Computed properties of WCoIr (Imm2)

This crystal was derived from WCoPt (Imm2) by replacing Pt by Ir.

Method
Our DFT code relaxed the cell in r2SCAN, with our DFT code's soft PAW datasets, plane waves to 500 eV, Gaussian smearing of 0.1 eV. A copy was also relaxed with the hybrid HSE06 (our DFT code), PBEsol (our DFT code) and the machine-learned potential PET-OMat-S.

Computing times, on virtual CPUs of a shared Intel Xeon server
Method | k-points | One run
r2SCAN (our DFT code) | 14×14×14 | 3.1 min on 2 CPUs
r2SCAN (VASP) | 14×14×14 | not given
PBEsol (our DFT code) | 14×14×14 | 98 s on 2 CPUs
r2SCAN+SOC (VASP) | 14×14×14 | not given
HISS (our DFT code) | 11×11×11 | 1.8 min on 8 CPUs
HSE06 (our DFT code) | 11×11×11 | 89 s on 8 CPUs
PET-OMat-S | n/a | under 1 s on 1 CPU
PBEsol+DMFT (w2dynamics) | 16×16×16 | not given
One run is the wall time to compute the 3-atom cell from scratch, at fixed geometry with those k-points, plus any analysis of its bands, orbitals and charges, which differs between methods. DMFT's k-points and times are for primitive cells, which can have fewer atoms, and one run covers its bands and all the iterations of its loop.

r2SCAN tends to overstate a metal's moments. HSE06 tends to make a metal's bands too wide and its moments too large, so a GGA is often nearer to measurement. The density of states is a broadened average over interpolated bands, and can be 20% or more from the value at the Fermi level itself. Bulk WCoIr was computed with parallel spins. At its relaxed geometry under PBEsol, one antiparallel start ends about 15 meV per magnetic atom higher, and no other order was tried. That test may not hold for r2SCAN, which finds much larger moments.

Structure
Orthorhombic, Imm2 (No. 44), with a = 2.736 Å, b = 3.704 Å, c = 8.059 Å
Co 2a (0, 0, 0.659)
W 2a (0, 0, 0.994)
Ir 2a (0, 0, 0.321)

Properties
Formation energy (eV/atom): r2SCAN gives −0.070, HSE06 gives −0.134, PBEsol gives −0.125, PET-OMat-S gives −0.123
Spin moment per atom (μB): r2SCAN gives 0.45, HSE06 gives 0.63, PBEsol gives 0.26
Volume per atom (Å³): r2SCAN gives 13.61, HSE06 gives 13.92, PBEsol gives 13.33, PET-OMat-S gives 13.77
Bulk modulus (GPa): PBEsol gives 319, PET-OMat-S gives 277
Density of states at E_F (states/eV per atom): r2SCAN gives 0.82, HSE06 gives 0.48, PBEsol gives 1.06
Shear modulus (GPa): PBEsol gives 149, PET-OMat-S gives 122
Debye temperature from elasticity (K): PBEsol gives 403, PET-OMat-S gives 366

It has no band gap in r2SCAN, and the states at the Fermi level are mainly Co d and Ir d. It has none in HISS or HSE06 either. Dynamical mean-field theory (PBEsol+DMFT in w2dynamics; U = 7.3 eV and J = 0.88 eV on Co d) describes the paramagnet at 600 K. Such results depend on U and J. The paramagnet is a Fermi liquid. It has a mass enhancement of 1.5 and no large unscreened d moment.

Stability
At 0 K, r2SCAN finds no imaginary vibration at the zone centre.